Relaxed structures: PtCu4Ga

Films of PtCu4Ga with (10-10) faces were cut to different thicknesses. Each has the bulk's composition, and bare surfaces. The in-plane lattice was held at the bulk's, and all atoms relaxed.

PtCu4Ga (P-3m1), relaxed in PBEsol (VASP):
{"group": "P-3m1", "cell": {"a": 4.145, "c": 5.049}, "sites": [["Cu", "2d", "1/3", "2/3", 0.1998], ["Cu", "2d", "1/3", "2/3", 0.6993], ["Ga", "1b", 0, 0, 0.5], ["Pt", "1a", 0, 0, 0]]}

The (10-10) surface of PtCu4Ga (P-3m1), 3.6 Å film, relaxed in r2SCAN (VASP):
6
Lattice="4.1641 0 0 0 5.0646 0 0 0 15.3997" pbc="T T F"
Cu 0 0.981 6.467
Cu 0 3.527 6.668
Pt 2.082 0 7.7
Ga 2.082 2.532 7.7
Cu 0 1.538 8.732
Cu 0 4.084 8.932

The (10-10) surface of PtCu4Ga (P-3m1), 3.6 Å film, relaxed in PBEsol (VASP):
6
Lattice="4.1454 0 0 0 5.0494 0 0 0 15.3997" pbc="T T F"
Cu 0 0.981 6.47
Cu 0 3.525 6.671
Pt 2.073 0 7.7
Ga 2.073 2.525 7.7
Cu 0 1.525 8.729
Cu 0 4.069 8.929

The (10-10) surface of PtCu4Ga (P-3m1), 7.2 Å film, relaxed in r2SCAN (VASP):
12
Lattice="4.1641 0 0 0 5.0646 0 0 0 18.9992" pbc="T T F"
Cu 0 0.609 6.907
Cu 0 3.114 6.906
Ga 2.082 1.866 7.228
Pt 2.082 4.391 7.578
Cu 0 1.913 9.108
Cu 0 4.398 9.196
Cu 2.082 0.666 9.803
Cu 2.082 3.151 9.891
Pt 0 0.673 11.421
Ga 0 3.199 11.772
Cu 2.082 1.95 12.093
Cu 2.082 4.456 12.092

The (10-10) surface of PtCu4Ga (P-3m1), 7.2 Å film, relaxed in PBEsol (VASP):
12
Lattice="4.1454 0 0 0 5.0494 0 0 0 18.9992" pbc="T T F"
Cu 0 0.602 6.921
Cu 0 3.105 6.918
Ga 2.073 1.858 7.263
Pt 2.073 4.375 7.59
Cu 0 1.905 9.111
Cu 0 4.387 9.193
Cu 2.073 0.663 9.806
Cu 2.073 3.145 9.888
Pt 0 0.674 11.409
Ga 0 3.191 11.736
Cu 2.073 1.944 12.081
Cu 2.073 4.447 12.079

The (10-10) surface of PtCu4Ga (P-3m1), 10.8 Å film, relaxed in r2SCAN (VASP):
18
Lattice="4.1641 0 0 0 5.0646 0 0 0 22.5988" pbc="T T F"
Cu 0 2.126 6.808
Cu 0 4.64 6.801
Ga 2.082 3.365 7.216
Pt 2.082 0.835 7.588
Cu 0 0.917 9.007
Cu 0 3.413 8.972
Cu 2.082 4.331 9.908
Cu 2.082 1.786 10.151
Pt 0 0 11.299
Ga 0 2.532 11.299
Cu 2.082 3.278 12.448
Cu 2.082 0.734 12.691
Cu 0 1.651 13.626
Cu 0 4.148 13.592
Pt 2.082 4.229 15.011
Ga 2.082 1.699 15.383
Cu 0 0.424 15.798
Cu 0 2.939 15.791

The (10-10) surface of PtCu4Ga (P-3m1), 10.8 Å film, relaxed in PBEsol (VASP):
18
Lattice="4.1454 0 0 0 5.0494 0 0 0 22.5988" pbc="T T F"
Cu 0 2.125 6.822
Cu 0 4.637 6.812
Ga 2.073 3.362 7.255
Pt 2.073 0.838 7.605
Cu 0 0.918 9.016
Cu 0 3.409 8.983
Cu 2.073 4.332 9.916
Cu 2.073 1.789 10.152
Pt 0 0 11.299
Ga 0 2.525 11.299
Cu 2.073 3.26 12.447
Cu 2.073 0.717 12.683
Cu 0 1.64 13.616
Cu 0 4.132 13.583
Pt 2.073 4.211 14.994
Ga 2.073 1.688 15.344
Cu 0 0.413 15.786
Cu 0 2.925 15.776

The (10-10) surface of PtCu4Ga (P-3m1), 14.4 Å film, relaxed in r2SCAN (VASP):
24
Lattice="4.1641 0 0 0 5.0646 0 0 0 26.1983" pbc="T T F"
Cu 0 2.357 6.937
Cu 0 4.903 6.953
Ga 2.082 1.087 7.31
Pt 2.082 3.605 7.663
Cu 0 1.186 9.124
Cu 0 3.701 9.235
Cu 2.082 4.992 9.911
Cu 2.082 2.419 10.037
Pt 0 0.019 11.479
Ga 0 2.532 11.501
Cu 2.082 3.783 12.324
Cu 2.082 1.285 12.372
Cu 0 3.779 13.826
Cu 0 1.282 13.875
Ga 2.082 2.532 14.697
Pt 2.082 5.046 14.719
Cu 0 2.645 16.161
Cu 0 0.072 16.287
Cu 2.082 1.364 16.964
Cu 2.082 3.878 17.075
Pt 0 1.459 18.535
Ga 0 3.977 18.888
Cu 2.082 0.162 19.246
Cu 2.082 2.708 19.261

The (10-10) surface of PtCu4Ga (P-3m1), 14.4 Å film, relaxed in PBEsol (VASP):
24
Lattice="4.1454 0 0 0 5.0494 0 0 0 26.1983" pbc="T T F"
Cu 0 2.348 6.975
Cu 0 4.88 6.986
Ga 2.073 1.081 7.351
Pt 2.073 3.592 7.693
Cu 0 1.179 9.152
Cu 0 3.69 9.254
Cu 2.073 4.975 9.932
Cu 2.073 2.412 10.05
Pt 0 0.018 11.492
Ga 0 2.526 11.51
Cu 2.073 3.777 12.329
Cu 2.073 1.278 12.373
Cu 0 3.771 13.826
Cu 0 1.273 13.869
Ga 2.073 2.523 14.688
Pt 2.073 5.031 14.706
Cu 0 2.637 16.148
Cu 0 0.074 16.266
Cu 2.073 1.36 16.945
Cu 2.073 3.87 17.047
Pt 0 1.457 18.505
Ga 0 3.969 18.847
Cu 2.073 0.17 19.212
Cu 2.073 2.702 19.224
